Relaxed structures: Cu3Ge

One point defect at a time was put into Cu3Ge: Ge vacancy; Cu-on-Ge antisite; N interstitial. The perfect cell has 24 atoms. Its lattice was held, and the atoms relaxed.

Cu3Ge (P63/mmc), relaxed in optPBE-vdW (VASP):
{"group": "P6_3/mmc", "cell": {"a": 5.344, "c": 4.262}, "sites": [["Cu", "6h", 0.1639, 0.3279, 0.25], ["Ge", "2d", "1/3", "2/3", 0.75]]}

A neutral Ge vacancy in Cu3Ge (P63/mmc), 24-atom cell, relaxed in r2SCAN (our DFT code):
{"group": "R32", "cell": {"a": 9.072, "c": 12.504}, "sites": [["Cu", "9d", 0, 0.5105, 0], ["Cu", "9e", 0, 0.8326, 0.5], ["Cu", "18f", 0.0003, 0.8321, 0.8341], ["Cu", "18f", 0.0055, 0.5011, 0.6691], ["Ge", "6c", 0, 0, 0.3322], ["Ge", "9e", 0, 0.3407, 0.5]]}

A neutral Ge vacancy in Cu3Ge (P63/mmc), 24-atom cell, relaxed in PBEsol (our DFT code):
{"group": "R32", "cell": {"a": 9.028, "c": 12.469}, "sites": [["Cu", "9d", 0, 0.5102, 0], ["Cu", "9e", 0, 0.8323, 0.5], ["Cu", "18f", 0.0006, 0.8328, 0.8345], ["Cu", "18f", 0.0057, 0.5013, 0.6688], ["Ge", "6c", 0, 0, 0.3321], ["Ge", "9e", 0, 0.3393, 0.5]]}

A neutral Ge vacancy in Cu3Ge (P63/mmc), 24-atom cell, relaxed in optPBE-vdW (VASP):
{"group": "R32", "cell": {"a": 9.257, "c": 12.785}, "sites": [["Cu", "9d", 0, 0.5112, 0], ["Cu", "9e", 0, 0.8315, 0.5], ["Cu", "18f", 0.0006, 0.8329, 0.8346], ["Cu", "18f", 0.0071, 0.5024, 0.6688], ["Ge", "6c", 0, 0, 0.3327], ["Ge", "9e", 0, 0.3396, 0.5]]}

A neutral Cu-on-Ge antisite in Cu3Ge (P63/mmc), 24-atom cell, relaxed in r2SCAN (our DFT code):
{"group": "R32", "cell": {"a": 9.072, "c": 12.504}, "sites": [["Cu", "3a", 0, 0, 0], ["Cu", "9d", 0, 0.5078, 0], ["Cu", "9e", 0, 0.8318, 0.5], ["Cu", "18f", 0.0003, 0.8324, 0.1656], ["Cu", "18f", 0.0042, 0.5016, 0.6669], ["Ge", "6c", 0, 0, 0.3325], ["Ge", "9e", 0, 0.3357, 0.5]]}

A neutral Cu-on-Ge antisite in Cu3Ge (P63/mmc), 24-atom cell, relaxed in PBEsol (our DFT code):
{"group": "R32", "cell": {"a": 9.028, "c": 12.469}, "sites": [["Cu", "3a", 0, 0, 0], ["Cu", "9d", 0, 0.5075, 0], ["Cu", "9e", 0, 0.8317, 0.5], ["Cu", "18f", 0.0003, 0.8326, 0.1655], ["Cu", "18f", 0.0039, 0.5016, 0.6667], ["Ge", "6c", 0, 0, 0.3325], ["Ge", "9e", 0, 0.3352, 0.5]]}

A neutral Cu-on-Ge antisite in Cu3Ge (P63/mmc), 24-atom cell, relaxed in optPBE-vdW (VASP):
{"group": "R32", "cell": {"a": 9.257, "c": 12.785}, "sites": [["Cu", "3a", 0, 0, 0], ["Cu", "9d", 0, 0.5083, 0], ["Cu", "9e", 0, 0.8308, 0.5], ["Cu", "18f", 0.0001, 0.8325, 0.1654], ["Cu", "18f", 0.0049, 0.5025, 0.6666], ["Ge", "6c", 0, 0, 0.3328], ["Ge", "9e", 0, 0.335, 0.5]]}

A neutral N interstitial in Cu3Ge (P63/mmc), 24-atom cell, relaxed in r2SCAN (our DFT code):
25
Lattice="2.6187 4.5358 -4.1681 2.6187 -4.5358 -4.1681 -5.2374 0 -4.1681" pbc="T T T"
Cu -1.208 -0.862 -9.414
Cu 1.264 -0.844 -9.413
Cu 0.016 1.389 -9.377
Cu -2.608 3.054 -7.362
Cu -1.308 -3.812 -7.26
Ge -2.591 -1.585 -7.292
Cu 0 -1.566 -7.294
Ge 2.591 -1.585 -7.297
Cu -1.278 0.641 -7.273
Cu 1.278 0.641 -7.315
Cu 3.954 0.735 -7.296
Ge 0 2.917 -7.294
Ge -0.036 -3.036 -5.183
Cu 2.619 -3.026 -5.21
Cu 1.208 -0.862 -5.175
Cu -1.264 -0.844 -5.175
Cu -3.685 -0.597 -5.198
Ge 2.619 1.065 -5.21
Cu -0.016 1.389 -5.212
Ge -2.583 1.5 -5.238
N 2.619 2.883 -5.21
Cu 1.067 3.938 -5.222
Cu -1.31 0.724 -3.16
Cu -0.011 -1.482 -3.059
Cu 1.283 0.735 -3.124

A neutral N interstitial in Cu3Ge (P63/mmc), 24-atom cell, relaxed in PBEsol (our DFT code):
25
Lattice="2.6062 4.5141 -4.1562 2.6062 -4.5141 -4.1562 -5.2124 0 -4.1562" pbc="T T T"
Cu -1.2 -0.865 -9.389
Cu 1.256 -0.833 -9.388
Cu 0.008 1.389 -9.351
Ge -2.579 -1.577 -7.272
Cu 0 -1.556 -7.273
Ge 2.579 -1.577 -7.275
Cu -1.272 0.641 -7.252
Cu 1.272 0.641 -7.294
Cu 3.933 0.733 -7.276
Ge 0 2.902 -7.273
Cu -2.597 3.039 -7.346
Cu -1.302 -3.793 -7.242
Ge -0.042 -3.019 -5.169
Cu 2.606 -3.021 -5.195
Cu 1.2 -0.865 -5.158
Cu -1.256 -0.833 -5.159
Cu -3.666 -0.599 -5.185
Ge 2.606 1.048 -5.195
Cu -0.008 1.389 -5.196
Ge -2.565 1.495 -5.221
N 2.606 2.872 -5.195
Cu 1.06 3.915 -5.205
Cu -1.304 0.721 -3.149
Cu 1.279 0.733 -3.115
Cu -0.009 -1.475 -3.044

A neutral N interstitial in Cu3Ge (P63/mmc), 24-atom cell, relaxed in optPBE-vdW (VASP):
25
Lattice="2.6722 4.6283 -4.2618 2.6722 -4.6283 -4.2618 -5.3443 0 -4.2618" pbc="T T T"
Cu -1.215 -0.88 -9.63
Cu 1.297 -0.862 -9.632
Cu 0.017 1.412 -9.585
Ge -2.643 -1.616 -7.454
Cu 0 -1.595 -7.458
Ge 2.643 -1.616 -7.462
Cu 1.299 0.651 -7.477
Cu 4.04 0.752 -7.457
Ge 0 2.98 -7.458
Cu -2.659 3.124 -7.532
Cu -1.341 -3.888 -7.425
Cu -1.299 0.651 -7.44
Ge -2.636 1.529 -5.358
Ge -0.036 -3.099 -5.296
Cu 2.672 -3.08 -5.327
Cu -1.297 -0.862 -5.284
Cu 1.215 -0.88 -5.287
Cu -3.776 -0.607 -5.318
Ge 2.672 1.077 -5.327
Cu -0.017 1.412 -5.331
N 2.672 2.929 -5.327
Cu 1.104 4.021 -5.337
Cu -1.332 0.741 -3.23
Cu 1.304 0.752 -3.198
Cu -0.013 -1.505 -3.123
